Relaxed structures: Cd5Zn2Se3Te4

One point defect at a time was put into Cd5Zn2Se3Te4: Zn vacancy (next to 1 Se and 3 Te); Cd vacancy (site 1 of 5). The perfect cell has 42 atoms. Its lattice was held, and the atoms relaxed.

A neutral Zn vacancy (next to 1 Se and 3 Te) in Cd5Zn2Se3Te4 (R3m), 42-atom cell, relaxed in r2SCAN:
41
Lattice="-6.623 3.8238 0 0 -7.6476 0 2.2077 1.2746 25.2957" pbc="T T T"
Cd -2.214 -3.827 0.181
Cd -4.417 0.003 0.181
Cd 0.002 -0.003 0.181
Se -0.003 -2.551 0.984
Se -4.417 -2.549 0.986
Se -2.209 1.273 0.986
Cd -4.417 -2.647 3.682
Cd 0.082 -2.502 3.68
Cd -2.293 1.322 3.682
Se -0.001 -5.099 4.42
Se -2.209 -1.276 4.42
Se -4.418 2.548 4.618
Zn 0 -5.097 6.878
Zn -2.206 -1.275 6.878
Te -2.239 -3.842 7.664
Te -4.414 0.035 7.663
Te 0.031 -0.016 7.663
Cd -2.177 -3.806 10.426
Cd -4.414 -0.033 10.426
Cd -0.028 0.017 10.426
Te -4.414 -2.573 11.644
Te 0.023 -2.536 11.644
Te -2.228 1.288 11.644
Cd -4.414 -2.548 14.446
Cd 0 -2.549 14.446
Cd -2.205 1.275 14.446
Te 0.002 -5.098 15.599
Te -2.206 -1.274 15.599
Te -4.414 2.55 15.599
Zn 0.001 -5.098 18.26
Zn -2.207 -1.274 18.26
Zn -4.415 2.55 18.261
Te -2.207 -3.823 19.092
Te -4.415 0.001 19.092
Te 0.001 0 19.092
Cd -2.208 -3.824 21.962
Cd -4.416 0 21.961
Cd 0 0 21.961
Se -4.416 -2.549 22.786
Se 0 -2.549 22.786
Se -2.208 1.274 22.786

A neutral Zn vacancy (next to 1 Se and 3 Te) in Cd5Zn2Se3Te4 (R3m), 42-atom cell, relaxed in PBEsol:
41
Lattice="-6.5687 3.7924 0 0 -7.5849 0 2.1896 1.2641 25.0499" pbc="T T T"
Cd -2.192 -3.794 0.189
Cd -4.381 -0.001 0.189
Cd -0.001 -0.001 0.189
Se -4.381 -2.533 0.994
Se 0.001 -2.528 0.993
Se -2.194 1.265 0.994
Cd -4.38 -2.635 3.669
Cd 0.09 -2.476 3.668
Cd -2.282 1.317 3.669
Se -0.001 -5.057 4.384
Se -2.191 -1.265 4.384
Se -4.381 2.527 4.653
Zn 0 -5.056 6.839
Zn -2.189 -1.265 6.839
Te -2.264 -3.835 7.567
Te 0.074 -0.042 7.566
Te -4.378 0.085 7.566
Cd -2.162 -3.777 10.308
Cd -4.379 -0.031 10.307
Cd -0.027 0.016 10.307
Te -4.379 -2.551 11.513
Te 0.02 -2.516 11.513
Te -2.209 1.276 11.513
Cd -4.378 -2.525 14.288
Cd 0 -2.528 14.288
Cd -2.187 1.264 14.288
Te 0.001 -5.055 15.433
Te -2.188 -1.264 15.433
Te -4.377 2.529 15.432
Zn 0 -5.056 18.075
Zn -2.189 -1.264 18.075
Zn -4.377 2.529 18.074
Te -2.189 -3.792 18.904
Te -4.378 0.001 18.901
Te 0.001 0 18.901
Cd -2.189 -3.792 21.748
Cd -4.379 0 21.743
Cd 0 0 21.743
Se -4.381 -2.528 22.569
Se 0.001 -2.528 22.569
Se -2.19 1.262 22.569

A neutral Cd vacancy (site 1 of 5) in Cd5Zn2Se3Te4 (R3m), 42-atom cell, relaxed in r2SCAN:
41
Lattice="-6.623 3.8238 0 0 -7.6476 0 2.2077 1.2746 25.2957" pbc="T T T"
Cd -2.206 -3.82 0.22
Cd -4.411 0 0.22
Se -4.476 -2.584 0.841
Se 0.004 -2.479 0.84
Se -2.145 1.243 0.84
Cd -4.418 -2.551 3.444
Cd -0.002 -2.55 3.443
Cd -2.21 1.273 3.443
Se -0.002 -5.1 4.379
Se -2.209 -1.276 4.378
Se -4.417 2.548 4.379
Zn -0.003 -5.098 6.802
Zn -2.213 -1.278 6.801
Zn -4.416 2.546 6.802
Te -2.21 -3.825 7.695
Te -4.418 -0.002 7.695
Te -0.002 -0.001 7.689
Cd -2.209 -3.823 10.499
Cd -4.416 -0.002 10.499
Cd 0.001 0.001 10.493
Te -4.417 -2.55 11.685
Te 0 -2.548 11.68
Te -2.207 1.274 11.68
Cd -4.417 -2.55 14.507
Cd 0.001 -2.546 14.5
Cd -2.205 1.274 14.5
Te -0.001 -5.095 15.653
Te -2.206 -1.274 15.653
Te -4.413 2.546 15.653
Zn 0.001 -5.098 18.343
Zn -2.209 -1.275 18.343
Zn -4.414 2.55 18.343
Te -2.21 -3.822 19.156
Te -4.415 -0.003 19.156
Te 0.004 0.002 19.152
Cd -2.266 -3.788 22.091
Cd -4.413 -0.069 22.091
Cd 0.062 0.036 22.087
Se 0.002 -2.548 22.777
Se -2.206 1.275 22.777
Se -4.415 -2.549 22.949

A neutral Cd vacancy (site 1 of 5) in Cd5Zn2Se3Te4 (R3m), 42-atom cell, relaxed in PBEsol:
41
Lattice="-6.5687 3.7924 0 0 -7.5849 0 2.1896 1.2641 25.0499" pbc="T T T"
Cd -2.187 -3.79 0.224
Cd -4.375 0.001 0.224
Se -4.461 -2.576 0.802
Se 0.003 -2.432 0.803
Se -2.104 1.218 0.803
Cd -4.378 -2.528 3.39
Cd -0.002 -2.534 3.389
Cd -2.195 1.265 3.389
Se -0.002 -5.059 4.317
Se -2.19 -1.264 4.317
Se -4.382 2.528 4.317
Zn -0.002 -5.056 6.732
Zn -2.195 -1.267 6.731
Zn -4.38 2.526 6.732
Te -2.192 -3.794 7.617
Te -4.382 -0.002 7.617
Te -0.003 -0.001 7.612
Cd -2.191 -3.792 10.398
Cd -4.379 -0.002 10.398
Cd 0.001 0.001 10.392
Te -4.38 -2.529 11.572
Te 0 -2.527 11.567
Te -2.188 1.264 11.567
Cd -4.378 -2.527 14.369
Cd 0.001 -2.528 14.361
Cd -2.189 1.265 14.361
Te -0.001 -5.055 15.506
Te -2.186 -1.262 15.505
Te -4.378 2.527 15.506
Zn 0 -5.056 18.174
Zn -2.189 -1.264 18.174
Zn -4.379 2.528 18.174
Te -2.193 -3.79 18.985
Te -4.379 -0.005 18.985
Te 0.005 0.003 18.985
Cd -2.264 -3.748 21.885
Cd -4.378 -0.087 21.885
Cd 0.075 0.043 21.886
Se 0.001 -2.528 22.554
Se -2.189 1.265 22.554
Se -4.378 -2.528 22.807
